Relaxed structures: ZrHf4Co

A uniaxial stress strained ZrHf4Co along [001]. Positive strain is tensile. Indices refer to the conventional cell of the ordered crystal (P4/mmm). The atoms and the rest of the lattice relaxed, so that the only stress is the imposed one.

ZrHf4Co (P4/mmm), -2.4% uniaxial strain along [001], relaxed in r2SCAN:
{"group": "P4/mmm", "cell": {"a": 3.198, "c": 11.67}, "sites": [["Co", "1d", 0.5, 0.5, 0.5], ["Hf", "2g", 0, 0, 0.3691], ["Hf", "2h", 0.5, 0.5, 0.1916], ["Zr", "1a", 0, 0, 0]]}

ZrHf4Co (P4/mmm), -2.4% uniaxial strain along [001], relaxed in PBEsol:
{"group": "P4/mmm", "cell": {"a": 3.172, "c": 11.463}, "sites": [["Co", "1d", 0.5, 0.5, 0.5], ["Hf", "2g", 0, 0, 0.3683], ["Hf", "2h", 0.5, 0.5, 0.19], ["Zr", "1a", 0, 0, 0]]}

ZrHf4Co (P4/mmm), -1.2% uniaxial strain along [001], relaxed in r2SCAN:
{"group": "P4/mmm", "cell": {"a": 3.185, "c": 11.814}, "sites": [["Co", "1d", 0.5, 0.5, 0.5], ["Hf", "2g", 0, 0, 0.3696], ["Hf", "2h", 0.5, 0.5, 0.1923], ["Zr", "1a", 0, 0, 0]]}

ZrHf4Co (P4/mmm), -1.2% uniaxial strain along [001], relaxed in PBEsol:
{"group": "P4/mmm", "cell": {"a": 3.16, "c": 11.604}, "sites": [["Co", "1d", 0.5, 0.5, 0.5], ["Hf", "2g", 0, 0, 0.3689], ["Hf", "2h", 0.5, 0.5, 0.1906], ["Zr", "1a", 0, 0, 0]]}

ZrHf4Co (P4/mmm), +1.2% uniaxial strain along [001], relaxed in r2SCAN:
{"group": "P4/mmm", "cell": {"a": 3.159, "c": 12.101}, "sites": [["Co", "1d", 0.5, 0.5, 0.5], ["Hf", "2g", 0, 0, 0.3708], ["Hf", "2h", 0.5, 0.5, 0.1945], ["Zr", "1a", 0, 0, 0]]}

ZrHf4Co (P4/mmm), +1.2% uniaxial strain along [001], relaxed in PBEsol:
{"group": "P4/mmm", "cell": {"a": 3.134, "c": 11.886}, "sites": [["Co", "1d", 0.5, 0.5, 0.5], ["Hf", "2g", 0, 0, 0.3699], ["Hf", "2h", 0.5, 0.5, 0.192], ["Zr", "1a", 0, 0, 0]]}

ZrHf4Co (P4/mmm), +2.4% uniaxial strain along [001], relaxed in r2SCAN:
{"group": "P4/mmm", "cell": {"a": 3.146, "c": 12.244}, "sites": [["Co", "1d", 0.5, 0.5, 0.5], ["Hf", "2g", 0, 0, 0.3712], ["Hf", "2h", 0.5, 0.5, 0.1954], ["Zr", "1a", 0, 0, 0]]}

ZrHf4Co (P4/mmm), +2.4% uniaxial strain along [001], relaxed in PBEsol:
{"group": "P4/mmm", "cell": {"a": 3.121, "c": 12.027}, "sites": [["Co", "1d", 0.5, 0.5, 0.5], ["Hf", "2g", 0, 0, 0.3703], ["Hf", "2h", 0.5, 0.5, 0.1928], ["Zr", "1a", 0, 0, 0]]}

ZrHf4Co (P4/mmm), +2.4% uniaxial strain along [001], other dimensions held, relaxed in r2SCAN:
{"group": "P4/mmm", "cell": {"a": 3.172, "c": 12.244}, "sites": [["Co", "1d", 0.5, 0.5, 0.5], ["Hf", "2g", 0, 0, 0.3715], ["Hf", "2h", 0.5, 0.5, 0.1957], ["Zr", "1a", 0, 0, 0]]}

ZrHf4Co (P4/mmm), +2.4% uniaxial strain along [001], other dimensions held, relaxed in PBEsol:
{"group": "P4/mmm", "cell": {"a": 3.147, "c": 12.027}, "sites": [["Co", "1d", 0.5, 0.5, 0.5], ["Hf", "2g", 0, 0, 0.3706], ["Hf", "2h", 0.5, 0.5, 0.1931], ["Zr", "1a", 0, 0, 0]]}
